Relaxed structures: MoNiCu

One point defect at a time was put into MoNiCu: Ni vacancy; Mo-on-Ni antisite; Mo-on-Cu antisite. The perfect cell has 36 atoms. Its lattice was held, and the atoms relaxed.

MoNiCu (P-6m2), relaxed in r2SCAN:
{"group": "P-6m2", "cell": {"a": 4.119, "c": 2.515}, "sites": [["Cu", "1f", "2/3", "1/3", 0.5], ["Mo", "1a", 0, 0, 0], ["Ni", "1d", "1/3", "2/3", 0.5]]}

A neutral Ni vacancy in MoNiCu (P-6m2), 36-atom cell, relaxed in r2SCAN:
{"group": "P-6m2", "cell": {"a": 8.237, "c": 7.545}, "sites": [["Cu", "1a", 0, 0, 0], ["Cu", "2g", 0, 0, 0.3336], ["Cu", "3j", 0.0152, 0.5076, 0], ["Cu", "6n", 0.0009, 0.5005, 0.3315], ["Mo", "1f", "2/3", "1/3", 0.5], ["Mo", "2i", "2/3", "1/3", 0.1647], ["Mo", "3k", 0.1676, 0.3351, 0.5], ["Mo", "6n", 0.1649, 0.3299, 0.1666], ["Ni", "2h", "1/3", "2/3", 0.3244], ["Ni", "3j", 0.3368, 0.1684, 0], ["Ni", "6n", 0.3342, 0.1671, 0.334]]}

A neutral Ni vacancy in MoNiCu (P-6m2), 36-atom cell, relaxed in PBEsol:
{"group": "P-6m2", "cell": {"a": 8.197, "c": 7.523}, "sites": [["Cu", "1b", 0, 0, 0.5], ["Cu", "2g", 0, 0, 0.1662], ["Cu", "3k", 0.0164, 0.5082, 0.5], ["Cu", "6n", 0.001, 0.5005, 0.1684], ["Mo", "1e", "2/3", "1/3", 0], ["Mo", "2i", "2/3", "1/3", 0.3353], ["Mo", "3j", 0.1675, 0.335, 0], ["Mo", "6n", 0.1648, 0.3296, 0.3333], ["Ni", "2h", "1/3", "2/3", 0.1765], ["Ni", "3k", 0.3369, 0.1684, 0.5], ["Ni", "6n", 0.3342, 0.1671, 0.166]]}

A neutral Mo-on-Ni antisite in MoNiCu (P-6m2), 36-atom cell, relaxed in r2SCAN:
{"group": "P-6m2", "cell": {"a": 8.237, "c": 7.545}, "sites": [["Cu", "1a", 0, 0, 0], ["Cu", "2g", 0, 0, 0.3364], ["Cu", "3j", 0.5065, 0.0129, 0], ["Cu", "6n", 0.0011, 0.5005, 0.3318], ["Mo", "1c", "1/3", "2/3", 0], ["Mo", "1f", "2/3", "1/3", 0.5], ["Mo", "2i", "2/3", "1/3", 0.1688], ["Mo", "3k", 0.1671, 0.3343, 0.5], ["Mo", "6n", 0.1633, 0.3266, 0.1655], ["Ni", "2h", "1/3", "2/3", 0.3399], ["Ni", "3j", 0.3305, 0.1652, 0], ["Ni", "6n", 0.3343, 0.1671, 0.3342]]}

A neutral Mo-on-Ni antisite in MoNiCu (P-6m2), 36-atom cell, relaxed in PBEsol:
{"group": "P-6m2", "cell": {"a": 8.197, "c": 7.523}, "sites": [["Cu", "1b", 0, 0, 0.5], ["Cu", "2g", 0, 0, 0.1637], ["Cu", "3k", 0.5062, 0.0124, 0.5], ["Cu", "6n", 0.001, 0.5005, 0.1681], ["Mo", "1d", "1/3", "2/3", 0.5], ["Mo", "1e", "2/3", "1/3", 0], ["Mo", "2i", "2/3", "1/3", 0.3314], ["Mo", "3j", 0.1671, 0.3343, 0], ["Mo", "6n", 0.1634, 0.3268, 0.3343], ["Ni", "2h", "1/3", "2/3", 0.1603], ["Ni", "3k", 0.3306, 0.1653, 0.5], ["Ni", "6n", 0.3342, 0.1671, 0.1659]]}

A neutral Mo-on-Cu antisite in MoNiCu (P-6m2), 36-atom cell, relaxed in r2SCAN:
{"group": "P-6m2", "cell": {"a": 8.237, "c": 7.545}, "sites": [["Cu", "2h", "1/3", "2/3", 0.3426], ["Cu", "3j", 0.3357, 0.1679, 0], ["Cu", "6n", 0.3326, 0.1663, 0.3333], ["Mo", "1b", 0, 0, 0.5], ["Mo", "1c", "1/3", "2/3", 0], ["Mo", "2g", 0, 0, 0.1667], ["Mo", "3k", 0.5016, 0.0033, 0.5], ["Mo", "6n", 0.5009, 0.0019, 0.1672], ["Ni", "1e", "2/3", "1/3", 0], ["Ni", "2i", "2/3", "1/3", 0.3343], ["Ni", "3j", 0.1607, 0.3214, 0], ["Ni", "6n", 0.1668, 0.3335, 0.3328]]}

A neutral Mo-on-Cu antisite in MoNiCu (P-6m2), 36-atom cell, relaxed in PBEsol:
{"group": "P-6m2", "cell": {"a": 8.197, "c": 7.523}, "sites": [["Cu", "2i", "2/3", "1/3", 0.1577], ["Cu", "3k", 0.1656, 0.3312, 0.5], ["Cu", "6n", 0.167, 0.334, 0.1667], ["Mo", "1c", "1/3", "2/3", 0], ["Mo", "1f", "2/3", "1/3", 0.5], ["Mo", "2h", "1/3", "2/3", 0.3333], ["Mo", "3j", 0.3302, 0.1651, 0], ["Mo", "6n", 0.3312, 0.1656, 0.3326], ["Ni", "1b", 0, 0, 0.5], ["Ni", "2g", 0, 0, 0.1659], ["Ni", "3k", 0.0109, 0.5054, 0.5], ["Ni", "6n", 0.5001, 0.0002, 0.1672]]}
